Relaxed structures: Mg3SSeTe

Films of Mg3SSeTe with (11-20) faces were cut to different thicknesses. Each has the bulk's composition, and bare surfaces. Indices refer to the conventional cell of the ordered crystal (P3m1). The in-plane lattice was held at the bulk's, and all atoms relaxed.

The (11-20) surface of Mg3SSeTe (P3m1), 4.3 Å film, relaxed in PBE (VASP):
12
Lattice="10.5478 0 0 0 7.4083 0 0 0 15.1386" pbc="T T F"
Te 2.473 3.873 6.028
Se 6.011 6.539 6.405
S 9.487 1.372 6.655
Mg 7.225 1.127 7.349
Mg 0.074 3.372 7.275
Mg 3.737 5.941 7.321
Mg 3.737 2.236 7.817
Mg 7.225 4.831 7.789
Mg 0.074 7.077 7.863
S 9.487 5.076 8.484
Se 6.011 2.835 8.734
Te 2.473 0.169 9.111

The (11-20) surface of Mg3SSeTe (P3m1), 6.4 Å film, relaxed in PBE (VASP):
18
Lattice="10.5478 0 0 0 7.4083 0 0 0 17.2772" pbc="T T F"
Te 2.572 3.636 6.116
Se 6.297 6.21 6.408
S 9.527 1.343 6.62
Mg 3.814 5.979 6.745
Mg 7.18 1.104 6.908
Mg 10.498 3.509 6.944
Te 2.508 0.082 8.639
Mg 10.23 0.109 8.639
Mg 3.446 2.704 8.639
Se 6.073 2.659 8.639
S 9.571 5.047 8.639
Mg 7.062 5.102 8.639
Mg 10.498 3.509 10.333
Mg 7.18 1.104 10.369
Mg 3.814 5.979 10.532
S 9.527 1.343 10.657
Se 6.297 6.21 10.869
Te 2.572 3.636 11.161

The (11-20) surface of Mg3SSeTe (P3m1), 8.6 Å film, relaxed in PBE (VASP):
24
Lattice="10.5478 0 0 0 7.4083 0 0 0 19.4158" pbc="T T F"
Te 2.56 3.652 5.997
Se 6.275 6.221 6.376
S 9.554 1.331 6.679
Mg 3.81 5.93 6.821
Mg 7.223 1.053 7.031
Mg 0.044 3.449 7.129
Mg 3.563 2.614 8.376
Mg 7.066 5.057 8.521
Mg 10.251 0.04 8.602
Te 2.517 0.062 8.688
Se 6.147 2.618 8.728
S 9.553 5.012 8.716
S 9.553 1.308 10.7
Te 2.517 3.766 10.728
Se 6.147 6.322 10.687
Mg 10.251 3.744 10.814
Mg 7.066 1.352 10.895
Mg 3.563 6.318 11.039
Mg 0.044 7.154 12.286
Mg 7.223 4.758 12.385
Mg 3.81 2.226 12.595
S 9.554 5.035 12.736
Se 6.275 2.517 13.04
Te 2.56 7.357 13.419
